Relaxed structures: SiO2

Hydrostatic pressure was applied to SiO2. The atoms and the lattice relaxed at each pressure.

SiO2 (P6222), at 2.5 GPa, relaxed in PBE (GPAW):
{"group": "P6_222", "cell": {"a": 5.094, "c": 5.59}, "sites": [["O", "6j", 0.2057, 0.4115, 0.5], ["Si", "3c", 0, 0.5, "2/3"]]}

SiO2 (P6222), at 5 GPa, relaxed in PBE (GPAW):
{"group": "P6_222", "cell": {"a": 5.056, "c": 5.572}, "sites": [["O", "6j", 0.2041, 0.4082, 0.5], ["Si", "3c", 0, 0.5, "2/3"]]}

SiO2 (P6222), at 10 GPa, relaxed in PBE (GPAW):
{"group": "P6_222", "cell": {"a": 4.979, "c": 5.552}, "sites": [["O", "6j", 0.2008, 0.4015, 0.5], ["Si", "3c", 0, 0.5, "2/3"]]}
